Relaxed structures: TaNbN2

In TaNbN2, every Nb atom was replaced by V, Mo or W. Each began in the structure of TaNbN2, and the atoms and the lattice relaxed within its symmetry.

TaNbN2 (P-6m2), relaxed in PBEsol (VASP):
{"group": "P-6m2", "cell": {"a": 2.93, "c": 5.731}, "sites": [["N", "2i", "2/3", "1/3", 0.2489], ["Nb", "1b", 0, 0, 0.5], ["Ta", "1a", 0, 0, 0]]}

TaNbN2 (P-6m2), relaxed in revTPSS (VASP):
{"group": "P-6m2", "cell": {"a": 2.941, "c": 5.773}, "sites": [["N", "2i", "2/3", "1/3", 0.2485], ["Nb", "1b", 0, 0, 0.5], ["Ta", "1a", 0, 0, 0]]}

TaVN2 (P-6m2), relaxed in LDA (Quantum ESPRESSO):
{"group": "P-6m2", "cell": {"a": 2.819, "c": 5.454}, "sites": [["N", "2i", "2/3", "1/3", 0.2651], ["Ta", "1a", 0, 0, 0], ["V", "1b", 0, 0, 0.5]]}

TaVN2 (P-6m2), relaxed in revTPSS (VASP):
{"group": "P-6m2", "cell": {"a": 2.852, "c": 5.535}, "sites": [["N", "2i", "2/3", "1/3", 0.2637], ["Ta", "1a", 0, 0, 0], ["V", "1b", 0, 0, 0.5]]}

TaMoN2 (P-6m2), relaxed in LDA (Quantum ESPRESSO):
{"group": "P-6m2", "cell": {"a": 2.875, "c": 5.649}, "sites": [["Mo", "1b", 0, 0, 0.5], ["N", "2i", "2/3", "1/3", 0.251], ["Ta", "1a", 0, 0, 0]]}

TaMoN2 (P-6m2), relaxed in revTPSS (VASP):
{"group": "P-6m2", "cell": {"a": 2.903, "c": 5.737}, "sites": [["Mo", "1b", 0, 0, 0.5], ["N", "2i", "2/3", "1/3", 0.2496], ["Ta", "1a", 0, 0, 0]]}

TaWN2 (P-6m2), relaxed in PBEsol (VASP):
{"group": "P-6m2", "cell": {"a": 2.887, "c": 5.743}, "sites": [["N", "2i", "2/3", "1/3", 0.2532], ["Ta", "1a", 0, 0, 0], ["W", "1b", 0, 0, 0.5]]}

TaWN2 (P-6m2), relaxed in LDA (Quantum ESPRESSO):
{"group": "P-6m2", "cell": {"a": 2.87, "c": 5.702}, "sites": [["N", "2i", "2/3", "1/3", 0.253], ["Ta", "1a", 0, 0, 0], ["W", "1b", 0, 0, 0.5]]}

TaWN2 (P-6m2), relaxed in revTPSS (VASP):
{"group": "P-6m2", "cell": {"a": 2.895, "c": 5.792}, "sites": [["N", "2i", "2/3", "1/3", 0.2522], ["Ta", "1a", 0, 0, 0], ["W", "1b", 0, 0, 0.5]]}

TaVN2 (P-6m2), held on the lattice of TaNbN2, relaxed in PBEsol (VASP):
{"group": "P-6m2", "cell": {"a": 2.93, "c": 5.731}, "sites": [["N", "2i", "2/3", "1/3", 0.2614], ["Ta", "1a", 0, 0, 0], ["V", "1b", 0, 0, 0.5]]}

TaVN2 (P-6m2), held on the lattice of TaNbN2, relaxed in LDA (Quantum ESPRESSO):
{"group": "P-6m2", "cell": {"a": 2.913, "c": 5.695}, "sites": [["N", "2i", "2/3", "1/3", 0.2618], ["Ta", "1a", 0, 0, 0], ["V", "1b", 0, 0, 0.5]]}

TaVN2 (P-6m2), held on the lattice of TaNbN2, relaxed in revTPSS (VASP):
{"group": "P-6m2", "cell": {"a": 2.941, "c": 5.773}, "sites": [["N", "2i", "2/3", "1/3", 0.2606], ["Ta", "1a", 0, 0, 0], ["V", "1b", 0, 0, 0.5]]}
